Crystal record: Zr6HfGeO16 (C2)

Zr6HfGeO16 was derived from Zr6TiGeO16 (C2; itself made from Zr3GeO8 by substitution) by replacing Ti by Hf.

Structure relaxed by PBE in the program VASP. Relaxed separately: the machine-learned potential MACE-MPA-0.

Computing times, on virtual CPUs of a shared server
Method | k-points | One run
PBE (VASP) | 8×8×4 | 4.4 min on 12 CPUs
revTPSS (VASP) | 8×8×4 | 6.4 min on 16 CPUs
MACE-MPA-0 | n/a | under 1 s on 1 CPU
One run is the wall time to compute the 24-atom cell from scratch, at fixed geometry with those k-points, plus any analysis of its bands, orbitals and charges, which differs between methods.

Monoclinic, C2 (No. 5), with a = 11.785 Å, b = 5.092 Å, c = 10.168 Å, β = 116.2°
O 4c (0.3490, 0.234, 0.2847), 4c (0.1622, 0.693, 0.2302), 4c (0.1528, 0.260, 0.4355), 4c (0.3391, 0.815, 0.0663), 4c (0.0918, 0.210, 0.1545), 4c (0.0934, 0.247, 0.6638), 4c (0.4124, 0.292, 0.0651), 4c (0.4022, 0.246, 0.5658)
Hf 2b (0, 0.991, 1/2)
Ge 2a (0, 0.002, 0)
Zr 4c (0.0026, 0.498, 0.2475), 4c (0.2442, 0.494, 0.6233), 4c (0.2542, 0.515, 0.1266)

Hf has 8 O at 2.00 to 2.57 Å; Zr has 8 O at 2.03 to 2.58 Å; Ge has 4 O at 1.80 Å.

At 0 K, MACE-MPA-0 finds no imaginary vibration at the zone centre.

Band gap (eV): PBE gives 4.11
Formation energy (eV/atom): PBE gives −3.216, MACE-MPA-0 gives −3.315
Volume per atom (Å³): PBE gives 11.40, MACE-MPA-0 gives 11.59
Bulk modulus (GPa): MACE-MPA-0 gives 176
Harmonic-mean electron mass (m_e): PBE gives 1.637

In PBE the gap is indirect; the valence edge is mainly O p; the conduction edge is mainly Zr d.